Relaxed structures: ZrTi3O8

In ZrTi3O8, every Ti atom was replaced by V, Sn or W. Each began in the structure of ZrTi3O8, and the atoms and the lattice relaxed within its symmetry.

ZrTi3O8 (Cm), relaxed in r2SCAN (VASP):
{"group": "Cm", "cell": {"a": 12.519, "b": 3.809, "c": 6.68, "beta": 107.1}, "sites": [["O", "2a", 0.0541, 0, 0.8665], ["O", "2a", 0.1301, 0, 0.5242], ["O", "2a", 0.15, 0.5, 0.2149], ["O", "2a", 0.2359, 0.5, 0.8467], ["O", "2a", 0.2675, 0, 0.1483], ["O", "2a", 0.3588, 0, 0.7871], ["O", "2a", 0.368, 0.5, 0.4923], ["O", "2a", 0.4332, 0.5, 0.1157], ["Ti", "2a", 0.1969, 0, 0.7939], ["Ti", "2a", 0.3084, 0.5, 0.2144], ["Ti", "2a", 0.3966, 0.5, 0.7831], ["Zr", "2a", 0.1004, 0, 0.2129]]}

ZrV3O8 (Cm), spin-polarized, relaxed in PBEsol (VASP):
{"group": "Cm", "cell": {"a": 12.401, "b": 3.752, "c": 6.509, "beta": 107.51}, "sites": [["O", "2a", 0.0546, 0, 0.8616], ["O", "2a", 0.1276, 0, 0.5306], ["O", "2a", 0.1545, 0.5, 0.2296], ["O", "2a", 0.2344, 0.5, 0.8491], ["O", "2a", 0.2696, 0, 0.1489], ["O", "2a", 0.3539, 0, 0.7852], ["O", "2a", 0.3674, 0.5, 0.4892], ["O", "2a", 0.4322, 0.5, 0.1127], ["V", "2a", 0.1991, 0, 0.7941], ["V", "2a", 0.3093, 0.5, 0.2121], ["V", "2a", 0.3966, 0.5, 0.7819], ["Zr", "2a", 0.1008, 0, 0.205]]}

ZrSn3O8 (Cm), relaxed in r2SCAN (VASP):
{"group": "Cm", "cell": {"a": 13.071, "b": 3.976, "c": 6.916, "beta": 106.9}, "sites": [["O", "2a", 0.0586, 0, 0.8816], ["O", "2a", 0.1293, 0, 0.5083], ["O", "2a", 0.1478, 0.5, 0.2119], ["O", "2a", 0.2381, 0.5, 0.8572], ["O", "2a", 0.2602, 0, 0.1374], ["O", "2a", 0.3537, 0, 0.7914], ["O", "2a", 0.3788, 0.5, 0.4928], ["O", "2a", 0.437, 0.5, 0.1103], ["Sn", "2a", 0.1937, 0, 0.7991], ["Sn", "2a", 0.3056, 0.5, 0.2068], ["Sn", "2a", 0.3973, 0.5, 0.7832], ["Zr", "2a", 0.1, 0, 0.2199]]}

ZrSn3O8 (Cm), relaxed in PBEsol (VASP):
{"group": "Cm", "cell": {"a": 13.081, "b": 3.981, "c": 6.911, "beta": 106.95}, "sites": [["O", "2a", 0.0582, 0, 0.8835], ["O", "2a", 0.1286, 0, 0.5072], ["O", "2a", 0.148, 0.5, 0.214], ["O", "2a", 0.2381, 0.5, 0.8579], ["O", "2a", 0.2589, 0, 0.1378], ["O", "2a", 0.3522, 0, 0.7894], ["O", "2a", 0.3837, 0.5, 0.4926], ["O", "2a", 0.4374, 0.5, 0.1098], ["Sn", "2a", 0.1926, 0, 0.7986], ["Sn", "2a", 0.3059, 0.5, 0.2076], ["Sn", "2a", 0.3964, 0.5, 0.7822], ["Zr", "2a", 0.1002, 0, 0.2194]]}

ZrW3O8 (Cm), relaxed in PBEsol (VASP):
{"group": "Cm", "cell": {"a": 12.257, "b": 4.037, "c": 6.522, "beta": 109.33}, "sites": [["O", "2a", 0.057, 0, 0.8308], ["O", "2a", 0.1115, 0.5, 0.1578], ["O", "2a", 0.1578, 0, 0.5261], ["O", "2a", 0.2199, 0.5, 0.8288], ["O", "2a", 0.2915, 0, 0.1955], ["O", "2a", 0.3422, 0.5, 0.4927], ["O", "2a", 0.3877, 0, 0.8111], ["O", "2a", 0.4291, 0.5, 0.1259], ["W", "2a", 0.2154, 0, 0.8317], ["W", "2a", 0.2831, 0.5, 0.19], ["W", "2a", 0.395, 0.5, 0.7998], ["Zr", "2a", 0.1098, 0, 0.2098]]}

ZrW3O8 (Cm), held on the lattice of ZrTi3O8, relaxed in r2SCAN (VASP):
{"group": "Cm", "cell": {"a": 12.519, "b": 3.809, "c": 6.681, "beta": 107.1}, "sites": [["O", "2a", 0.0636, 0, 0.8259], ["O", "2a", 0.1265, 0.5, 0.2289], ["O", "2a", 0.1599, 0, 0.5048], ["O", "2a", 0.217, 0.5, 0.8784], ["O", "2a", 0.2739, 0, 0.1521], ["O", "2a", 0.3521, 0.5, 0.4978], ["O", "2a", 0.3933, 0, 0.8141], ["O", "2a", 0.4266, 0.5, 0.1385], ["W", "2a", 0.2163, 0, 0.7755], ["W", "2a", 0.2907, 0.5, 0.2237], ["W", "2a", 0.3928, 0.5, 0.8095], ["Zr", "2a", 0.0872, 0, 0.1507]]}

ZrW3O8 (Cm), held on the lattice of ZrTi3O8, relaxed in PBEsol (VASP):
{"group": "Cm", "cell": {"a": 12.481, "b": 3.799, "c": 6.654, "beta": 107.07}, "sites": [["O", "2a", 0.0615, 0, 0.8232], ["O", "2a", 0.1262, 0.5, 0.2365], ["O", "2a", 0.1602, 0, 0.5059], ["O", "2a", 0.2144, 0.5, 0.8778], ["O", "2a", 0.2773, 0, 0.1569], ["O", "2a", 0.3508, 0.5, 0.4973], ["O", "2a", 0.3921, 0, 0.8093], ["O", "2a", 0.4273, 0.5, 0.1348], ["W", "2a", 0.2165, 0, 0.7793], ["W", "2a", 0.2895, 0.5, 0.219], ["W", "2a", 0.3934, 0.5, 0.8059], ["Zr", "2a", 0.0908, 0, 0.1541]]}
